Trigonal GdY from first principles

This crystal was modelled from CeY (R-3m; itself made from Ce by substitution) by replacing Ce by La, then replacing La by Gd.

We optimised the atoms and lattice with plane-wave PBE in VASP, keeping the symmetry. We then ran r2SCAN (VASP) on the result. For comparison we relaxed it with the machine-learned potential PET-OMat-S.

Computing times, on virtual CPUs of a shared server
Method | k-points | One run
PBE (VASP) | 12×12×12 | 3.6 min on 8 CPUs
r2SCAN (VASP) | 12×12×12 | 17 min on 4 CPUs
PET-OMat-S | n/a | under 1 s on 1 CPU
One run is the wall time to compute the 2-atom cell from scratch, at fixed geometry with those k-points, plus any analysis of its bands, orbitals and charges, which differs between methods.

The density of states is a broadened average over interpolated bands, and can be 20% or more from the value at the Fermi level itself. PBE: Without U the 4f levels lie too near the Fermi level. r2SCAN: Without U the 4f levels lie too near the Fermi level. The Fermi velocity is from interpolated bands, which at times puts it 10 to 20% too low. Bulk GdY was computed with parallel spins. At its relaxed geometry under PBE, one antiparallel start ends about 30 meV per magnetic atom lower, so the moment, gap and stability given are not the ground state's.

The crystal is trigonal, R-3m (No. 166, hexagonal axes), with a = 3.580 Å, c = 17.535 Å. Its sites are Y 3a (0, 0, 0); Gd 3b (0, 0, 1/2).

At 0 K, PET-OMat-S finds no imaginary vibration in a supercell of 64 atoms. In PBE it is unstable against its elements.

Property | PBE | PET-OMat-S | r2SCAN
Formation energy (eV/atom) | 0.029 | 0.023 | n/a
Spin moment per atom (μB) | 3.64 | n/a | 4.43
Volume per atom (Å³) | 32.43 | 32.62 | n/a
Bulk modulus (GPa) | n/a | 34 | n/a
Density of states at E_F (states/eV per atom) | 1.82 | n/a | 1.15
Mean Fermi velocity (10⁵ m/s) | 2.5 | n/a | 3.3

It has no band gap in PBE, and the states at the Fermi level are mainly Y d, Gd f and Gd d.